Relaxed structures: In2GaAl2As5

In In2GaAl2As5, every As atom was replaced by N or Sb. Each began in the structure of In2GaAl2As5, and the atoms and the lattice relaxed within its symmetry.

In2GaAl2As5 (Imm2), relaxed in r2SCAN (our DFT code):
{"group": "Imm2", "cell": {"a": 4.126, "b": 4.13, "c": 29.292}, "sites": [["Al", "2a", 0, 0, 0.5973], ["Al", "2a", 0, 0, 0.8], ["As", "2b", 0, 0.5, 0.0503], ["As", "2b", 0, 0.5, 0.2535], ["As", "2b", 0, 0.5, 0.4562], ["As", "2b", 0, 0.5, 0.6435], ["As", "2b", 0, 0.5, 0.8463], ["Ga", "2a", 0, 0, 0.0029], ["In", "2a", 0, 0, 0.1986], ["In", "2a", 0, 0, 0.4014]]}

In2GaAl2As5 (Imm2), relaxed in PBEsol (our DFT code):
{"group": "Imm2", "cell": {"a": 4.12, "b": 4.124, "c": 29.19}, "sites": [["Al", "2a", 0, 0, 0.5973], ["Al", "2a", 0, 0, 0.8], ["As", "2b", 0, 0.5, 0.0502], ["As", "2b", 0, 0.5, 0.2534], ["As", "2b", 0, 0.5, 0.4561], ["As", "2b", 0, 0.5, 0.6437], ["As", "2b", 0, 0.5, 0.8465], ["Ga", "2a", 0, 0, 0.0029], ["In", "2a", 0, 0, 0.1986], ["In", "2a", 0, 0, 0.4014]]}

In2GaAl2As5 (Imm2), relaxed in LDA (SIESTA):
{"group": "Imm2", "cell": {"a": 4.1, "b": 4.104, "c": 29.03}, "sites": [["Al", "2b", 0, 0.5, 0.5974], ["Al", "2b", 0, 0.5, 0.8], ["As", "2a", 0, 0, 0.0504], ["As", "2a", 0, 0, 0.2535], ["As", "2a", 0, 0, 0.4559], ["As", "2a", 0, 0, 0.6437], ["As", "2a", 0, 0, 0.8464], ["Ga", "2b", 0, 0.5, 0.0029], ["In", "2b", 0, 0.5, 0.1987], ["In", "2b", 0, 0.5, 0.4013]]}

In2GaAl2N5 (Imm2), relaxed in r2SCAN (our DFT code):
{"group": "Imm2", "cell": {"a": 3.27, "b": 3.271, "c": 23.372}, "sites": [["Al", "2a", 0, 0, 0.5961], ["Al", "2a", 0, 0, 0.7993], ["Ga", "2a", 0, 0, 0.006], ["In", "2a", 0, 0, 0.1976], ["In", "2a", 0, 0, 0.4011], ["N", "2b", 0, 0.5, 0.0531], ["N", "2b", 0, 0.5, 0.2566], ["N", "2b", 0, 0.5, 0.4597], ["N", "2b", 0, 0.5, 0.6385], ["N", "2b", 0, 0.5, 0.842]]}

In2GaAl2N5 (Imm2), relaxed in PBEsol (our DFT code):
{"group": "Imm2", "cell": {"a": 3.273, "b": 3.274, "c": 23.306}, "sites": [["Al", "2b", 0, 0.5, 0.5962], ["Al", "2b", 0, 0.5, 0.7993], ["Ga", "2b", 0, 0.5, 0.0059], ["In", "2b", 0, 0.5, 0.1977], ["In", "2b", 0, 0.5, 0.401], ["N", "2a", 0, 0, 0.053], ["N", "2a", 0, 0, 0.2565], ["N", "2a", 0, 0, 0.4595], ["N", "2a", 0, 0, 0.6387], ["N", "2a", 0, 0, 0.8421]]}

In2GaAl2Sb5 (Imm2), relaxed in r2SCAN (our DFT code):
{"group": "Imm2", "cell": {"a": 4.464, "b": 4.468, "c": 31.599}, "sites": [["Al", "2a", 0, 0, 0.5975], ["Al", "2a", 0, 0, 0.8001], ["Ga", "2a", 0, 0, 0.0023], ["In", "2a", 0, 0, 0.1988], ["In", "2a", 0, 0, 0.4015], ["Sb", "2b", 0, 0.5, 0.0498], ["Sb", "2b", 0, 0.5, 0.2528], ["Sb", "2b", 0, 0.5, 0.4554], ["Sb", "2b", 0, 0.5, 0.6446], ["Sb", "2b", 0, 0.5, 0.8473]]}

In2GaAl2Sb5 (Imm2), relaxed in PBEsol (our DFT code):
{"group": "Imm2", "cell": {"a": 4.448, "b": 4.453, "c": 31.41}, "sites": [["Al", "2b", 0, 0.5, 0.5975], ["Al", "2b", 0, 0.5, 0.8001], ["Ga", "2b", 0, 0.5, 0.0023], ["In", "2b", 0, 0.5, 0.1988], ["In", "2b", 0, 0.5, 0.4015], ["Sb", "2a", 0, 0, 0.0497], ["Sb", "2a", 0, 0, 0.2527], ["Sb", "2a", 0, 0, 0.4553], ["Sb", "2a", 0, 0, 0.6447], ["Sb", "2a", 0, 0, 0.8474]]}

In2GaAl2Sb5 (Imm2), relaxed in LDA (SIESTA):
{"group": "Imm2", "cell": {"a": 4.42, "b": 4.424, "c": 31.203}, "sites": [["Al", "2a", 0, 0, 0.5976], ["Al", "2a", 0, 0, 0.8001], ["Ga", "2a", 0, 0, 0.0022], ["In", "2a", 0, 0, 0.1988], ["In", "2a", 0, 0, 0.4014], ["Sb", "2b", 0, 0.5, 0.0498], ["Sb", "2b", 0, 0.5, 0.2527], ["Sb", "2b", 0, 0.5, 0.4551], ["Sb", "2b", 0, 0.5, 0.6448], ["Sb", "2b", 0, 0.5, 0.8474]]}
